Relaxed structures from a DFT study of Si (Fd-3m) with Ge on 0.781% of the Si sites (3.9×10²⁰ cm⁻³); periodic array of neutral dopants, at the undoped r2SCAN lattice

They can include metastable forms, forms that only their symmetry keeps from distorting, and reference structures, such as a clean host or a free molecule. Many lattices were held, and may come from another functional.

A doped cell (1 Ge and 127 Si atoms), relaxed in r2SCAN on the undoped crystal's lattice:
128
Lattice="0 10.8887 10.8887 10.8887 0 10.8887 10.8887 10.8887 0" pbc="T T T"
Si 0.676 0.681 0.685
Si 3.403 3.407 0.685
Si 6.125 6.125 0.68
Si 8.847 8.847 0.68
Si 3.403 0.681 3.403
Si 0.68 3.403 3.403
Si 6.125 3.403 3.403
Si 3.402 6.125 3.403
Si 8.847 6.125 3.403
Si 6.125 8.847 3.403
Si 11.569 8.847 3.403
Si 8.847 11.57 3.403
Si 4.764 4.764 4.763
Si 7.486 7.486 4.764
Si 10.208 10.208 4.763
Si 12.93 12.93 4.764
Si 6.125 0.68 6.125
Si 3.403 3.403 6.125
Si 8.847 3.403 6.125
Si 0.68 6.124 6.125
Si 6.125 6.125 6.125
Si 11.569 6.125 6.125
Si 3.403 8.842 6.12
Si 8.847 8.847 6.125
Si 14.292 8.847 6.125
Si 6.13 11.569 6.12
Si 11.569 11.569 6.125
Si 8.847 14.292 6.125
Si 7.486 4.764 7.486
Si 4.763 7.485 7.486
Si 10.208 7.486 7.486
Si 7.486 10.209 7.486
Si 12.93 10.208 7.486
Si 10.208 12.93 7.486
Si 15.653 12.93 7.486
Si 12.93 15.652 7.486
Si 8.846 0.681 8.847
Si 6.125 3.403 8.847
Si 11.565 3.407 8.847
Si 3.403 6.124 8.847
Si 8.847 6.125 8.848
Si 14.291 6.126 8.847
Si 0.676 8.842 8.847
Si 6.13 8.842 8.847
Si 11.569 8.847 8.847
Si 17.014 8.847 8.847
Ge 3.403 11.569 8.847
Si 8.848 11.569 8.847
Si 14.291 11.569 8.847
Si 6.13 14.296 8.847
Si 11.569 14.292 8.847
Si 8.847 17.014 8.846
Si 10.206 4.766 10.208
Si 7.489 7.483 10.208
Si 12.93 7.486 10.208
Si 4.784 10.188 10.228
Si 10.208 10.208 10.208
Si 15.653 10.208 10.208
Si 7.486 12.93 10.208
Si 12.93 12.93 10.208
Si 18.375 12.93 10.208
Si 10.208 15.653 10.208
Si 15.653 15.652 10.208
Si 12.931 18.374 10.208
Si 8.847 3.403 11.569
Si 6.125 6.124 11.569
Si 11.569 6.125 11.569
Si 3.403 8.842 11.574
Si 8.847 8.847 11.569
Si 14.291 8.847 11.569
Si 6.13 11.569 11.574
Si 11.569 11.569 11.569
Si 17.014 11.569 11.569
Si 8.847 14.291 11.569
Si 14.292 14.292 11.569
Si 11.569 17.014 11.569
Si 12.93 4.766 12.933
Si 10.208 7.486 12.93
Si 15.652 7.486 12.931
Si 7.489 10.208 12.933
Si 12.93 10.208 12.93
Si 18.375 10.208 12.931
Si 4.763 12.93 12.931
Si 10.208 12.93 12.931
Si 15.653 12.93 12.93
Si 21.094 12.93 12.933
Si 7.486 15.652 12.93
Si 12.93 15.653 12.931
Si 18.374 15.652 12.93
Si 10.208 18.375 12.93
Si 15.653 18.372 12.933
Si 12.931 21.097 12.931
Si 8.847 6.125 14.291
Si 6.125 8.847 14.292
Si 11.569 8.847 14.291
Si 8.847 11.568 14.291
Si 14.291 11.569 14.291
Si 11.569 14.291 14.291
Si 17.014 14.292 14.291
Si 14.293 17.014 14.291
Si 12.93 7.483 15.65
Si 10.206 10.208 15.65
Si 18.377 12.93 15.65
Si 15.653 15.655 15.65
Si 15.652 10.209 15.652
Si 7.486 12.93 15.652
Si 12.931 12.93 15.652
Si 10.208 15.652 15.653
Si 21.097 15.652 15.653
Si 12.931 18.374 15.652
Si 18.374 18.375 15.653
Si 15.653 21.097 15.653
Si 8.847 8.847 17.013
Si 11.565 11.569 17.009
Si 14.291 14.296 17.009
Si 17.014 17.014 17.013
Si 12.91 10.188 18.355
Si 10.208 12.93 18.375
Si 15.672 12.95 18.355
Si 12.931 15.653 18.375
Si 18.377 15.655 18.375
Si 15.653 18.375 18.375
Si 21.094 18.372 18.375
Si 18.375 21.097 18.375
Si 12.91 12.95 21.117
Si 15.652 15.653 21.096
Si 18.375 18.374 21.097
Si 21.096 21.097 21.096
